Tetragonal Zr4Ti4N5 from first principles

The starting structure is that of Ti8N5 (P-4m2), with half of the Ti replaced by Zr in one ordered arrangement.

How was it computed?
We optimised the atoms and lattice with plane-wave r2SCAN in VASP, keeping the symmetry. For comparison we relaxed it with the machine-learned potential PET-MAD-S 1.6.

Computing times, on virtual CPUs of a shared AMD EPYC server
Method | k-points | One run
r2SCAN (VASP) | 8×8×4 | not given
r2SCAN (GPAW) | 8×8×4 | 14 min on 8 CPUs
rSCAN (GPAW) | 8×8×4 | 12 min on 8 CPUs
PET-MAD-S 1.6 | n/a | under 1 s on 1 CPU
One run is the wall time to compute the 13-atom cell from scratch, at fixed geometry with those k-points, plus any analysis of its bands, orbitals and charges, which differs between methods.

The density of states is a broadened average over interpolated bands, and can be 20% or more from the value at the Fermi level itself. The k-mesh alone can make changes of about 3% in the density of states, so its trend here is hardly resolved.

Where are the atoms?
The crystal is tetragonal (P-4m2). Its primitive cell in POSCAR format:
Zr4Ti4N5
1.0
0 -4.4158 0
4.4158 0 0
0 0 9.0443
N Ti Zr
5 4 4
Direct
0.5 0.5 0
0 0 0.5
0 0.5 0.7441
0.5 0 0.2559
0 0 0
0.5 0.5 0.2442
0 0.5 0.5158
0.5 0.5 0.7558
0.5 0 0.4842
0 0 0.7384
0.5 0 0.0144
0 0 0.2616
0 0.5 0.9856

What does the calculation predict?
Formation energy (eV/atom): r2SCAN gives −1.510, PET-MAD-S 1.6 gives −1.547
Bulk modulus (GPa): PET-MAD-S 1.6 gives 183
Density of states within 0.4 eV of E_F (states/eV per atom): r2SCAN gives 0.57

What is known of its stability?
At 0 K, PET-MAD-S 1.6 finds no imaginary vibration in a supercell of 52 atoms.